Relaxed structures: HfCo2Sn

In HfCo2Sn, one Co atom in 16 was replaced by Fe, Ni or Pd. All runs used one cell of 32 atoms, in which the atoms and the lattice relaxed.

Fe substituting for Co in HfCo2Sn (Fm-3m), 1 in 16, spin-polarized, relaxed in PBEsol:
{"group": "F-43m", "cell": {"a": 12.341}, "sites": [["Co", "4b", 0, 0, 0.5], ["Co", "4c", 0.25, 0.25, 0.25], ["Co", "4d", 0.25, 0.25, 0.75], ["Co", "24f", 0, 0, 0.2506], ["Co", "24g", 0.0003, 0.25, 0.75], ["Fe", "4a", 0, 0, 0], ["Hf", "16e", 0.1246, 0.1246, 0.1246], ["Hf", "16e", 0.1251, 0.1251, 0.6251], ["Sn", "16e", 0.1247, 0.1247, 0.8753], ["Sn", "16e", 0.1251, 0.1251, 0.3749]]}

Fe substituting for Co in HfCo2Sn (Fm-3m), 1 in 16, spin-polarized, relaxed in r2SCAN:
{"group": "F-43m", "cell": {"a": 12.435}, "sites": [["Co", "4b", 0, 0, 0.5], ["Co", "4c", 0.25, 0.25, 0.25], ["Co", "4d", 0.25, 0.25, 0.75], ["Co", "24f", 0, 0, 0.251], ["Co", "24g", 0.0002, 0.25, 0.75], ["Fe", "4a", 0, 0, 0], ["Hf", "16e", 0.1245, 0.1245, 0.1245], ["Hf", "16e", 0.1251, 0.1251, 0.6251], ["Sn", "16e", 0.1245, 0.1245, 0.8755], ["Sn", "16e", 0.1252, 0.1252, 0.3748]]}

Ni substituting for Co in HfCo2Sn (Fm-3m), 1 in 16, spin-polarized, relaxed in PBEsol:
{"group": "F-43m", "cell": {"a": 12.344}, "sites": [["Co", "4b", 0, 0, 0.5], ["Co", "4c", 0.25, 0.25, 0.25], ["Co", "4d", 0.25, 0.25, 0.75], ["Co", "24f", 0, 0, 0.2513], ["Co", "24g", 0, 0.25, 0.75], ["Hf", "16e", 0.1247, 0.1247, 0.6247], ["Hf", "16e", 0.1249, 0.1249, 0.1249], ["Ni", "4a", 0, 0, 0], ["Sn", "16e", 0.1247, 0.1247, 0.8753], ["Sn", "16e", 0.1248, 0.1248, 0.3752]]}

Ni substituting for Co in HfCo2Sn (Fm-3m), 1 in 16, spin-polarized, relaxed in r2SCAN (doubtful):
{"group": "F-43m", "cell": {"a": 12.459}, "sites": [["Co", "4b", 0, 0, 0.5], ["Co", "4c", 0.25, 0.25, 0.25], ["Co", "4d", 0.25, 0.25, 0.75], ["Co", "24f", 0, 0, 0.2492], ["Co", "24g", 0.0001, 0.25, 0.25], ["Hf", "16e", 0.125, 0.125, 0.625], ["Hf", "16e", 0.1259, 0.1259, 0.1259], ["Ni", "4a", 0, 0, 0], ["Sn", "16e", 0.1246, 0.1246, 0.3754], ["Sn", "16e", 0.1255, 0.1255, 0.8745]]}

Pd substituting for Co in HfCo2Sn (Fm-3m), 1 in 16, spin-polarized, relaxed in PBEsol:
{"group": "F-43m", "cell": {"a": 12.392}, "sites": [["Co", "4b", 0, 0, 0.5], ["Co", "4c", 0.25, 0.25, 0.25], ["Co", "4d", 0.25, 0.25, 0.75], ["Co", "24f", 0, 0, 0.251], ["Co", "24g", 0.0002, 0.25, 0.25], ["Hf", "16e", 0.1243, 0.1243, 0.6243], ["Hf", "16e", 0.1272, 0.1272, 0.1272], ["Pd", "4a", 0, 0, 0], ["Sn", "16e", 0.1242, 0.1242, 0.3758], ["Sn", "16e", 0.127, 0.127, 0.873]]}

Pd substituting for Co in HfCo2Sn (Fm-3m), 1 in 16, spin-polarized, relaxed in r2SCAN:
{"group": "F-43m", "cell": {"a": 12.506}, "sites": [["Co", "4b", 0, 0, 0.5], ["Co", "4c", 0.25, 0.25, 0.25], ["Co", "4d", 0.25, 0.25, 0.75], ["Co", "24f", 0, 0, 0.2495], ["Co", "24g", 0.0003, 0.25, 0.25], ["Hf", "16e", 0.1247, 0.1247, 0.6247], ["Hf", "16e", 0.1279, 0.1279, 0.1279], ["Pd", "4a", 0, 0, 0], ["Sn", "16e", 0.1241, 0.1241, 0.3759], ["Sn", "16e", 0.1275, 0.1275, 0.8725]]}
